Relaxed structures: InGeS3

In InGeS3, every Ge atom was replaced by Sn or Pb. Each began in the structure of InGeS3, and the atoms and the lattice relaxed within its symmetry.

InSnS3 (C2/m), relaxed in rev-vdW-DF2 (VASP):
{"group": "C2/m", "cell": {"a": 12.675, "b": 3.856, "c": 10.158, "beta": 91.59}, "sites": [["In", "4i", 0.0972, 0, 0.4343], ["S", "4i", 0.0891, 0.5, 0.2506], ["S", "4i", 0.1457, 0, 0.9484], ["S", "4i", 0.1905, 0.5, 0.6043], ["Sn", "4i", 0.0978, 0.5, 0.8112]]}

InPbS3 (C2/m), relaxed in rev-vdW-DF2 (VASP):
{"group": "C2/m", "cell": {"a": 12.678, "b": 3.99, "c": 10.037, "beta": 91.85}, "sites": [["In", "4i", 0.0991, 0, 0.4348], ["Pb", "4i", 0.098, 0.5, 0.8252], ["S", "4i", 0.0959, 0.5, 0.2549], ["S", "4i", 0.1486, 0, 0.9716], ["S", "4i", 0.1899, 0.5, 0.6017]]}

InSnS3 (C2/m), held on the lattice of InGeS3, relaxed in r2SCAN+D3(BJ) (VASP):
{"group": "C2/m", "cell": {"a": 12.293, "b": 3.628, "c": 10.12, "beta": 90.55}, "sites": [["In", "4i", 0.0979, 0, 0.4344], ["S", "4i", 0.095, 0.5, 0.2472], ["S", "4i", 0.1443, 0, 0.9525], ["S", "4i", 0.1893, 0.5, 0.6079], ["Sn", "4i", 0.0935, 0.5, 0.8129]]}

InSnS3 (C2/m), held on the lattice of InGeS3, relaxed in rev-vdW-DF2 (VASP):
{"group": "C2/m", "cell": {"a": 12.3, "b": 3.661, "c": 10.137, "beta": 90.05}, "sites": [["In", "4i", 0.0974, 0, 0.4315], ["S", "4i", 0.0966, 0.5, 0.2437], ["S", "4i", 0.1454, 0, 0.9571], ["S", "4i", 0.189, 0.5, 0.6073], ["Sn", "4i", 0.0939, 0.5, 0.816]]}
